Relaxed structures: CdHgS2

In CdHgS2, every Cd atom was replaced by Mg, Zn or Pb. Each began in the structure of CdHgS2, and the atoms and the lattice relaxed within its symmetry.

CdHgS2 (P21/m), unstable to distortion according to a learned potential, relaxed in r2SCAN+rVV10 (VASP):
{"group": "P2_1/m", "cell": {"a": 6.269, "b": 3.997, "c": 7.799, "beta": 94.12}, "sites": [["Cd", "2e", 0.4531, 0.25, 0.2864], ["Hg", "2e", 0.0624, 0.25, 0.7845], ["S", "2e", 0.2586, 0.75, 0.915], ["S", "2e", 0.2672, 0.75, 0.4061]]}

CdHgS2 (P21/m), unstable to distortion according to a learned potential, relaxed in rev-vdW-DF2 (VASP):
{"group": "P2_1/m", "cell": {"a": 6.286, "b": 4.023, "c": 7.888, "beta": 93.89}, "sites": [["Cd", "2e", 0.4533, 0.25, 0.2871], ["Hg", "2e", 0.0624, 0.25, 0.7853], ["S", "2e", 0.2596, 0.75, 0.9154], ["S", "2e", 0.2676, 0.75, 0.4058]]}

MgHgS2 (P21/m), unstable to distortion according to a learned potential, relaxed in rev-vdW-DF2 (VASP):
{"group": "P2_1/m", "cell": {"a": 6.201, "b": 4.073, "c": 8.013, "beta": 94.05}, "sites": [["Hg", "2e", 0.0416, 0.25, 0.7917], ["Mg", "2e", 0.4928, 0.75, 0.6766], ["S", "2e", 0.2479, 0.75, 0.8979], ["S", "2e", 0.3064, 0.75, 0.3844]]}

PbHgS2 (P21/m), unstable to distortion according to a learned potential, relaxed in rev-vdW-DF2 (VASP):
{"group": "P2_1/m", "cell": {"a": 6.694, "b": 4.062, "c": 7.518, "beta": 100.74}, "sites": [["Hg", "2e", 0.084, 0.25, 0.7485], ["Pb", "2e", 0.3958, 0.25, 0.2398], ["S", "2e", 0.2363, 0.75, 0.9351], ["S", "2e", 0.2558, 0.75, 0.458]]}

ZnHgS2 (P21/m), held on the lattice of CdHgS2, relaxed in r2SCAN+rVV10 (VASP):
{"group": "P2_1/m", "cell": {"a": 6.268, "b": 3.997, "c": 7.799, "beta": 94.1}, "sites": [["Hg", "2e", 0.0245, 0.25, 0.7818], ["S", "2e", 0.2397, 0.75, 0.8798], ["S", "2e", 0.333, 0.75, 0.3718], ["Zn", "2e", 0.4779, 0.75, 0.6736]]}

ZnHgS2 (P21/m), held on the lattice of CdHgS2, relaxed in rev-vdW-DF2 (VASP):
{"group": "P2_1/m", "cell": {"a": 6.286, "b": 4.023, "c": 7.888, "beta": 93.89}, "sites": [["Hg", "2e", 0.0239, 0.25, 0.7821], ["S", "2e", 0.2399, 0.75, 0.8824], ["S", "2e", 0.3334, 0.75, 0.374], ["Zn", "2e", 0.4777, 0.75, 0.6755]]}
